Relaxed structures: Ga2Al2P3Sb

In Ga2Al2P3Sb, every P atom was replaced by N or As. Each began in the structure of Ga2Al2P3Sb, and the atoms and the lattice relaxed within its symmetry.

Ga2Al2P3Sb (Pm), relaxed in LDA (CP2K):
{"group": "Pm", "cell": {"a": 5.565, "b": 3.945, "c": 7.897, "beta": 90.1}, "sites": [["Al", "1a", 0.0147, 0, 0.4801], ["Al", "1b", 0.512, 0.5, 0.2495], ["Ga", "1a", 0.0119, 0, 0.019], ["Ga", "1b", 0.4605, 0.5, 0.7514], ["P", "1a", 0.7498, 0, 0.2503], ["P", "1b", 0.2498, 0.5, 0.0112], ["P", "1b", 0.2514, 0.5, 0.4886], ["Sb", "1a", 0.7499, 0, 0.7499]]}

Ga2Al2N3Sb (Pm), relaxed in r2SCAN (VASP):
{"group": "Pm", "cell": {"a": 4.516, "b": 3.195, "c": 8.24, "beta": 91.38}, "sites": [["Al", "1a", 0.0527, 0, 0.4145], ["Al", "1b", 0.5151, 0.5, 0.2483], ["Ga", "1a", 0.0124, 0, 0.0642], ["Ga", "1b", 0.3433, 0.5, 0.8234], ["N", "1a", 0.7472, 0, 0.2459], ["N", "1b", 0.2457, 0.5, 0.4122], ["N", "1b", 0.2626, 0.5, 0.0563], ["Sb", "1a", 0.821, 0, 0.7351]]}

Ga2Al2N3Sb (Pm), relaxed in PBEsol (VASP):
{"group": "Pm", "cell": {"a": 4.538, "b": 3.187, "c": 8.109, "beta": 92.16}, "sites": [["Al", "1a", 0.0596, 0, 0.4182], ["Al", "1b", 0.5195, 0.5, 0.2493], ["Ga", "1a", 0.0123, 0, 0.063], ["Ga", "1b", 0.3318, 0.5, 0.8171], ["N", "1a", 0.752, 0, 0.2466], ["N", "1b", 0.2564, 0.5, 0.4182], ["N", "1b", 0.2607, 0.5, 0.0551], ["Sb", "1a", 0.8076, 0, 0.7326]]}

Ga2Al2As3Sb (Pm), relaxed in r2SCAN (VASP):
{"group": "Pm", "cell": {"a": 5.781, "b": 4.098, "c": 8.203, "beta": 90.09}, "sites": [["Al", "1a", 0.0109, 0, 0.4856], ["Al", "1b", 0.5088, 0.5, 0.25], ["As", "1a", 0.7498, 0, 0.2504], ["As", "1b", 0.2498, 0.5, 0.0084], ["As", "1b", 0.251, 0.5, 0.4919], ["Ga", "1a", 0.0072, 0, 0.0126], ["Ga", "1b", 0.4731, 0.5, 0.7515], ["Sb", "1a", 0.7493, 0, 0.7497]]}

Ga2Al2As3Sb (Pm), relaxed in LDA (CP2K):
{"group": "Pm", "cell": {"a": 5.724, "b": 4.061, "c": 8.126, "beta": 90.07}, "sites": [["Al", "1a", 0.0102, 0, 0.4866], ["Al", "1b", 0.5086, 0.5, 0.2498], ["As", "1a", 0.7498, 0, 0.2503], ["As", "1b", 0.2497, 0.5, 0.0079], ["As", "1b", 0.251, 0.5, 0.4922], ["Ga", "1a", 0.0071, 0, 0.0121], ["Ga", "1b", 0.4742, 0.5, 0.7513], ["Sb", "1a", 0.7494, 0, 0.7498]]}

Ga2Al2As3Sb (Pm), held on the lattice of Ga2Al2P3Sb, relaxed in r2SCAN (VASP):
{"group": "Pm", "cell": {"a": 5.621, "b": 3.98, "c": 7.973, "beta": 90.12}, "sites": [["Al", "1a", 0.0115, 0, 0.4852], ["Al", "1b", 0.5095, 0.5, 0.2501], ["As", "1a", 0.749, 0, 0.2501], ["As", "1b", 0.2497, 0.5, 0.0091], ["As", "1b", 0.2515, 0.5, 0.4916], ["Ga", "1a", 0.0077, 0, 0.0127], ["Ga", "1b", 0.471, 0.5, 0.7517], ["Sb", "1a", 0.75, 0, 0.7494]]}

Ga2Al2As3Sb (Pm), held on the lattice of Ga2Al2P3Sb, relaxed in PBEsol (VASP):
{"group": "Pm", "cell": {"a": 5.609, "b": 3.975, "c": 7.958, "beta": 90.12}, "sites": [["Al", "1a", 0.0114, 0, 0.4854], ["Al", "1b", 0.5095, 0.5, 0.25], ["As", "1a", 0.7492, 0, 0.2494], ["As", "1b", 0.249, 0.5, 0.0088], ["As", "1b", 0.2522, 0.5, 0.4922], ["Ga", "1a", 0.008, 0, 0.0124], ["Ga", "1b", 0.471, 0.5, 0.7521], ["Sb", "1a", 0.7498, 0, 0.7496]]}
